Relaxed structures: In2Ga2PSb3

One point defect at a time was put into In2Ga2PSb3: P vacancy; Ga vacancy (next to 1 P and 3 Sb); P interstitial. The perfect cell has 32 atoms. Its lattice was held, and the atoms relaxed.

In2Ga2PSb3 (P3m1), relaxed in r2SCAN:
{"group": "P3m1", "cell": {"a": 4.355, "c": 14.404}, "sites": [["Ga", "1c", "2/3", "1/3", 0.0053], ["Ga", "1c", "2/3", "1/3", 0.4842], ["In", "1b", "1/3", "2/3", 0.2645], ["In", "1b", "1/3", "2/3", 0.7428], ["P", "1c", "2/3", "1/3", 0.3188], ["Sb", "1b", "1/3", "2/3", 0.0665], ["Sb", "1b", "1/3", "2/3", 0.547], ["Sb", "1c", "2/3", "1/3", 0.8211]]}

In2Ga2PSb3 (P3m1), relaxed in r2SCAN+rVV10:
{"group": "P3m1", "cell": {"a": 4.334, "c": 14.345}, "sites": [["Ga", "1c", "2/3", "1/3", 0.0054], ["Ga", "1c", "2/3", "1/3", 0.4842], ["In", "1b", "1/3", "2/3", 0.2645], ["In", "1b", "1/3", "2/3", 0.7425], ["P", "1c", "2/3", "1/3", 0.3186], ["Sb", "1b", "1/3", "2/3", 0.0667], ["Sb", "1b", "1/3", "2/3", 0.5469], ["Sb", "1c", "2/3", "1/3", 0.8213]]}

A neutral P vacancy in In2Ga2PSb3 (P3m1), 32-atom cell, relaxed in r2SCAN:
{"group": "P3m1", "cell": {"a": 8.71, "c": 14.404}, "sites": [["Ga", "1a", 0, 0, 0.5715], ["Ga", "1a", 0, 0, 0.9914], ["Ga", "3d", 0.0003, 0.5002, 0.5131], ["Ga", "3d", 0.0032, 0.5016, 0.9915], ["In", "1c", "2/3", "1/3", 0.2533], ["In", "1c", "2/3", "1/3", 0.735], ["In", "3d", 0.1632, 0.3265, 0.7228], ["In", "3d", 0.1641, 0.3282, 0.2633], ["P", "3d", 0.5017, 0.0035, 0.6784], ["Sb", "1a", 0, 0, 0.1761], ["Sb", "1c", "2/3", "1/3", 0.449], ["Sb", "1c", "2/3", "1/3", 0.9341], ["Sb", "3d", 0.0055, 0.5028, 0.1789], ["Sb", "3d", 0.1593, 0.3185, 0.4614], ["Sb", "3d", 0.1656, 0.3312, 0.9262]]}

A neutral P vacancy in In2Ga2PSb3 (P3m1), 32-atom cell, relaxed in PBEsol:
{"group": "P3m1", "cell": {"a": 8.677, "c": 14.317}, "sites": [["Ga", "1a", 0, 0, 0.5797], ["Ga", "1a", 0, 0, 0.9901], ["Ga", "3d", 0.0039, 0.5019, 0.991], ["Ga", "3d", 0.5001, 0.0002, 0.5126], ["In", "1c", "2/3", "1/3", 0.2516], ["In", "1c", "2/3", "1/3", 0.735], ["In", "3d", 0.1624, 0.3248, 0.7212], ["In", "3d", 0.1634, 0.3269, 0.2643], ["P", "3d", 0.502, 0.004, 0.6785], ["Sb", "1a", 0, 0, 0.1753], ["Sb", "1c", "2/3", "1/3", 0.4477], ["Sb", "1c", "2/3", "1/3", 0.9345], ["Sb", "3d", 0.0072, 0.5036, 0.179], ["Sb", "3d", 0.1576, 0.3152, 0.463], ["Sb", "3d", 0.1656, 0.3312, 0.9248]]}

A neutral P vacancy in In2Ga2PSb3 (P3m1), 32-atom cell, relaxed in r2SCAN+rVV10:
{"group": "P3m1", "cell": {"a": 8.667, "c": 14.345}, "sites": [["Ga", "1a", 0, 0, 0.5754], ["Ga", "1a", 0, 0, 0.991], ["Ga", "3d", 0.0001, 0.5, 0.5131], ["Ga", "3d", 0.0035, 0.5017, 0.9912], ["In", "1c", "2/3", "1/3", 0.2527], ["In", "1c", "2/3", "1/3", 0.735], ["In", "3d", 0.1619, 0.3238, 0.7222], ["In", "3d", 0.1638, 0.3276, 0.2639], ["P", "3d", 0.5017, 0.0033, 0.6786], ["Sb", "1a", 0, 0, 0.1755], ["Sb", "1c", "2/3", "1/3", 0.4485], ["Sb", "1c", "2/3", "1/3", 0.9341], ["Sb", "3d", 0.0063, 0.5032, 0.1786], ["Sb", "3d", 0.1586, 0.3172, 0.462], ["Sb", "3d", 0.1655, 0.331, 0.9254]]}

A neutral Ga vacancy (next to 1 P and 3 Sb) in In2Ga2PSb3 (P3m1), 32-atom cell, relaxed in r2SCAN:
{"group": "P3m1", "cell": {"a": 8.71, "c": 14.404}, "sites": [["Ga", "1a", 0, 0, 0.9945], ["Ga", "3d", 0.0001, 0.5, 0.9938], ["Ga", "3d", 0.0072, 0.5036, 0.5131], ["In", "1c", "2/3", "1/3", 0.2601], ["In", "1c", "2/3", "1/3", 0.7315], ["In", "3d", 0.1622, 0.3245, 0.7315], ["In", "3d", 0.1671, 0.3341, 0.264], ["P", "1a", 0, 0, 0.6716], ["P", "3d", 0.0013, 0.5007, 0.6801], ["Sb", "1a", 0, 0, 0.1792], ["Sb", "1c", "2/3", "1/3", 0.4555], ["Sb", "1c", "2/3", "1/3", 0.932], ["Sb", "3d", 0.0014, 0.5007, 0.1793], ["Sb", "3d", 0.1538, 0.3075, 0.4587], ["Sb", "3d", 0.1664, 0.3327, 0.9325]]}

A neutral Ga vacancy (next to 1 P and 3 Sb) in In2Ga2PSb3 (P3m1), 32-atom cell, relaxed in PBEsol:
{"group": "P3m1", "cell": {"a": 8.677, "c": 14.317}, "sites": [["Ga", "1a", 0, 0, 0.9939], ["Ga", "3d", 0.0005, 0.5002, 0.9936], ["Ga", "3d", 0.0092, 0.5046, 0.5121], ["In", "1c", "2/3", "1/3", 0.2606], ["In", "1c", "2/3", "1/3", 0.7305], ["In", "3d", 0.1615, 0.323, 0.73], ["In", "3d", 0.1664, 0.3328, 0.2666], ["P", "1a", 0, 0, 0.6648], ["P", "3d", 0.0015, 0.5007, 0.68], ["Sb", "1a", 0, 0, 0.179], ["Sb", "1c", "2/3", "1/3", 0.4564], ["Sb", "1c", "2/3", "1/3", 0.9317], ["Sb", "3d", 0.0028, 0.5014, 0.1799], ["Sb", "3d", 0.1483, 0.2966, 0.4619], ["Sb", "3d", 0.1662, 0.3325, 0.9314]]}

A neutral Ga vacancy (next to 1 P and 3 Sb) in In2Ga2PSb3 (P3m1), 32-atom cell, relaxed in r2SCAN+rVV10:
{"group": "P3m1", "cell": {"a": 8.667, "c": 14.345}, "sites": [["Ga", "1a", 0, 0, 0.9944], ["Ga", "3d", 0.0002, 0.5001, 0.9938], ["Ga", "3d", 0.0079, 0.504, 0.5126], ["In", "1c", "2/3", "1/3", 0.2602], ["In", "1c", "2/3", "1/3", 0.7314], ["In", "3d", 0.1621, 0.3242, 0.7315], ["In", "3d", 0.1669, 0.3338, 0.2649], ["P", "1a", 0, 0, 0.6701], ["P", "3d", 0.0015, 0.5007, 0.68], ["Sb", "1a", 0, 0, 0.1789], ["Sb", "1c", "2/3", "1/3", 0.4556], ["Sb", "1c", "2/3", "1/3", 0.9319], ["Sb", "3d", 0.0018, 0.5009, 0.1792], ["Sb", "3d", 0.1516, 0.3033, 0.4595], ["Sb", "3d", 0.1663, 0.3326, 0.9323]]}

A neutral P interstitial in In2Ga2PSb3 (P3m1), 32-atom cell, relaxed in r2SCAN:
33
Lattice="8.7103 0 0 -4.3551 7.5433 0 0 0 14.4043" pbc="T T T"
Ga 4.443 2.629 0.013
Ga -3.05 7.013 0.254
P 0.083 1.546 0.426
Sb 2.19 6.269 2.451
Sb 4.083 2.514 2.625
Sb -2.231 6.275 2.632
Sb -0.299 2.408 2.76
In 0.052 5.05 3.618
In 6.177 1.127 3.772
In 1.955 1.198 3.836
In 4.3 5.025 3.753
Sb -0.025 5.023 6.48
Sb 2.187 1.279 6.612
Sb 6.504 1.264 6.566
Sb 4.295 5.053 6.554
Ga -0.002 2.528 7.446
Ga -2.208 6.275 7.386
Ga 4.377 2.558 7.475
Ga 2.125 6.308 7.464
P 0.047 2.584 9.84
P -2.168 6.281 9.754
P 2.196 6.354 9.845
P 4.409 2.574 9.856
In 2.223 1.261 10.462
In 6.605 1.328 10.622
In 0.029 5.12 10.646
In 4.371 5.087 10.581
Sb 3.117 0.619 13.112
Ga 1.414 2.963 13.327
Sb -0.297 5.094 13.434
Sb 4.247 5.104 13.444
Sb 6.59 1.267 13.566
Ga 1.943 6.232 14.162

A neutral P interstitial in In2Ga2PSb3 (P3m1), 32-atom cell, relaxed in PBEsol:
33
Lattice="8.6765 0 0 -4.3383 7.5141 0 0 0 14.3175" pbc="T T T"
Ga 4.379 2.598 0.02
Ga -3.054 6.998 0.264
P 0.135 1.59 0.359
Sb 2.271 6.288 2.417
Sb 3.995 2.492 2.621
Sb -2.178 6.208 2.604
Sb -0.309 2.431 2.699
In 0.148 5.046 3.59
In 6.132 1.154 3.728
In 4.323 4.983 3.749
In 1.878 1.144 3.815
Sb -0.036 5.01 6.439
Sb 6.479 1.266 6.518
Sb 4.265 5.042 6.536
Sb 2.167 1.279 6.577
Ga -0.01 2.526 7.411
Ga 4.355 2.547 7.43
Ga -2.209 6.261 7.353
Ga 2.093 6.292 7.428
P -2.171 6.276 9.72
P 0.016 2.584 9.803
P 4.369 2.561 9.809
P 2.168 6.333 9.809
In 2.187 1.279 10.441
In 4.342 5.067 10.507
In 6.548 1.325 10.576
In 0.009 5.105 10.607
Sb 3.186 0.492 13.028
Ga 1.531 2.978 13.131
Sb -0.329 5.035 13.402
Sb 4.239 5.07 13.356
Sb 6.558 1.273 13.489
Ga 1.936 6.196 14.062

A neutral P interstitial in In2Ga2PSb3 (P3m1), 32-atom cell, relaxed in r2SCAN+rVV10:
33
Lattice="8.6671 0 0 -4.3335 7.5059 0 0 0 14.3449" pbc="T T T"
Ga 4.377 2.611 0.004
Ga -3.023 6.981 0.27
P 0.122 1.553 0.395
Sb 2.216 6.246 2.424
Sb 4.009 2.485 2.603
Sb -2.208 6.218 2.629
Sb -0.322 2.41 2.72
In 0.091 5.029 3.599
In 6.116 1.125 3.738
In 4.287 4.973 3.747
In 1.892 1.171 3.825
Sb -0.029 5.012 6.448
Sb 6.467 1.27 6.525
Sb 4.267 5.038 6.535
Sb 2.171 1.288 6.584
Ga -0.012 2.527 7.415
Ga -2.202 6.26 7.362
Ga 2.103 6.29 7.441
Ga 4.352 2.553 7.454
P -2.163 6.276 9.721
P 0.02 2.581 9.798
P 4.367 2.564 9.828
P 2.17 6.327 9.816
In 2.184 1.285 10.473
In 4.348 5.071 10.532
In 6.551 1.327 10.592
In 0.012 5.099 10.613
Sb 3.176 0.512 13.059
Ga 1.501 2.936 13.228
Sb -0.276 5.022 13.403
Sb 4.258 5.082 13.379
Sb 6.56 1.277 13.514
Ga 1.956 6.198 14.091
